Y4CoIrPd (P2/m)

Y4CoIrPd was modelled from Y4Ir2Pd (R-3m) by replacing 50% of the Ir by Co in an ordered pattern.

r2SCAN: meta-GGA DFT (our DFT code), gave the structure
HSE06: hybrid DFT (our DFT code), relaxed for itself
PBEsol: plane-wave DFT (our DFT code), relaxed for itself
PET-OMat-S: machine-learned potential, relaxed for itself

Computing times, on virtual CPUs of a shared AMD EPYC server
Method | k-points | One run
r2SCAN (our DFT code) | 7×4×4 | 2.1 min on 1 CPU
r2SCAN (VASP) | 7×4×4 | not given
PBEsol (our DFT code) | 7×4×4 | 84 s on 1 CPU
r2SCAN (our DFT code, second run) | 7×4×4 | 2.1 min on 4 CPUs
HISS (our DFT code) | 7×4×4 | 80 s on 8 CPUs
HSE06 (our DFT code) | 7×4×4 | 64 s on 8 CPUs
PET-OMat-S | n/a | under 1 s on 1 CPU
One run is the wall time to compute the 14-atom cell from scratch, at fixed geometry with those k-points, plus any analysis of its bands, orbitals and charges, which differs between methods.

The properties listed below are for a state with no moment on Co. HSE06 tends to make a metal's bands too wide and its moments too large, so a GGA is often nearer to measurement. The density of states is a broadened average over interpolated bands, and can be 20% or more from the value at the Fermi level itself.

data_Y4CoIrPd
_symmetry_space_group_name_H-M 'P2/m'
_symmetry_Int_Tables_number 10
_cell_length_a 8.307
_cell_length_b 4.795
_cell_length_c 8.307
_cell_angle_alpha 90
_cell_angle_beta 109.49
_cell_angle_gamma 90
loop_
_atom_site_label
_atom_site_fract_x
_atom_site_fract_y
_atom_site_fract_z
Y1 0.3836 0 0.1264
Y2 0.6192 0.5 0.3713
Y3 0.8648 0.5 0.1234
Y4 0.1338 0 0.3801
Pd1 0 0 0
Pd2 0 0.5 0.5
Co1 0.2447 0 0.7488
Ir1 0.2494 0.5 0.2496

At 0 K, PET-OMat-S finds no imaginary vibration in a supercell of 28 atoms.

Method | Formation energy (eV/atom) | Volume per atom (Å³) | Bulk modulus (GPa) | Density of states within 0.4 eV of E_F (states/eV per atom)
r2SCAN | −0.556 | 22.28 | n/a | 0.53
HSE06 | −0.562 | 22.23 | n/a | 0.43
PBEsol | −0.535 | 21.61 | n/a | 0.58
PET-OMat-S | −0.571 | 22.57 | 81 | n/a

It has no band gap in r2SCAN. It has none in HISS or HSE06 either. r2SCAN-L in the program VASP has no result, as it failed a test of convergence.